Relaxed structures: Th5Bi3

In Th5Bi3, every Bi atom was replaced by Sn or Sb. Each began in the structure of Th5Bi3, and the atoms and the lattice relaxed within its symmetry.

Th5Sn3 (P63/mcm), relaxed in r2SCAN:
{"group": "P6_3/mcm", "cell": {"a": 9.452, "c": 6.482}, "sites": [["Sn", "6g", 0, 0.3859, 0.75], ["Th", "4d", "1/3", "2/3", 0], ["Th", "6g", 0, 0.2551, 0.25]]}

Th5Sn3 (P63/mcm), relaxed in PBEsol:
{"group": "P6_3/mcm", "cell": {"a": 9.331, "c": 6.35}, "sites": [["Sn", "6g", 0, 0.3889, 0.75], ["Th", "4d", "1/3", "2/3", 0], ["Th", "6g", 0, 0.2522, 0.25]]}

Th5Sb3 (P63/mcm), relaxed in PBEsol:
{"group": "P6_3/mcm", "cell": {"a": 9.26, "c": 6.346}, "sites": [["Sb", "6g", 0, 0.3861, 0.75], ["Th", "4d", "1/3", "2/3", 0], ["Th", "6g", 0, 0.2576, 0.25]]}

Th5Sb3 (P63/mcm), held on the lattice of Th5Bi3, relaxed in r2SCAN:
{"group": "P6_3/mcm", "cell": {"a": 9.576, "c": 6.494}, "sites": [["Sb", "6g", 0, 0.3779, 0.75], ["Th", "4d", "1/3", "2/3", 0], ["Th", "6g", 0, 0.2701, 0.25]]}

Th5Sb3 (P63/mcm), held on the lattice of Th5Bi3, relaxed in PBEsol:
{"group": "P6_3/mcm", "cell": {"a": 9.431, "c": 6.4}, "sites": [["Sb", "6g", 0, 0.3827, 0.75], ["Th", "4d", "1/3", "2/3", 0], ["Th", "6g", 0, 0.2636, 0.25]]}
